CdBeZn2Se2Te2 (Cmm2)

CdBeZn2Se2Te2 was modelled from CdZn3Se2Te2 (Cmm2; itself made from CdZn3Se4 by substitution) by replacing 33.3% of the Zn by Mg in an ordered pattern, then replacing Mg by Be.

r2SCAN: meta-GGA DFT (VASP), gave the structure
HSE06@PBE: hybrid DFT (GPAW), at the r2SCAN geometry
PBE: plane-wave DFT (VASP), relaxed for itself

Computing times, on virtual CPUs of a shared server
Method | k-points | One run
r2SCAN (VASP) | 4×4×4 | not given
PBE (VASP) | 4×4×4 | not given
GLLB-SC (GPAW) | 4×4×4 | 32 s on 4 CPUs
HSE06@PBE (GPAW) | 2×2×2 | 76 s on 2 CPUs
One run is the wall time to compute the 8-atom cell from scratch, at fixed geometry with those k-points, plus any analysis of its bands, orbitals and charges, which differs between methods.

Spin-orbit coupling is left out of the properties listed below, though the crystal holds Te.

The crystal is orthorhombic (Cmm2). Its primitive cell in extended XYZ format, in Å:
8
Lattice="4.1856 -4.1948 0 -4.1856 -4.1948 0 0 0 -5.8155" pbc="T T T"
Be 0 -4.195 -0.126
Zn -2.093 -2.097 -2.795
Zn 2.093 -2.097 -2.795
Se 1.882 -4.195 -1.437
Se -1.882 -4.195 -1.437
Cd 0 0 -0.111
Te 0 -2.267 -4.373
Te 0 -6.123 -4.373

Be has 2 Se at 2.29 and 2 Te at 2.49 Å; Zn has 2 Se at 2.51 and 2 Te at 2.63 Å; Cd has 2 Se at 2.66 and 2 Te at 2.75 Å.

Band gap (eV): r2SCAN gives 1.67, HSE06@PBE gives 1.99, PBE gives 1.12
Formation energy (eV/atom): r2SCAN gives −0.634, PBE gives −0.515
Volume per atom (Å³): r2SCAN gives 25.53, PBE gives 26.22
Harmonic-mean electron mass (m_e): r2SCAN gives 0.157, PBE gives 0.115
Harmonic-mean hole mass (m_e): r2SCAN gives 0.31, PBE gives 0.26

In r2SCAN the gap is direct; the valence edge is mainly Se p and Te p.

At 0 K, the machine-learned potential SevenNet-0+D3(BJ) finds no imaginary vibration in a supercell of 64 atoms.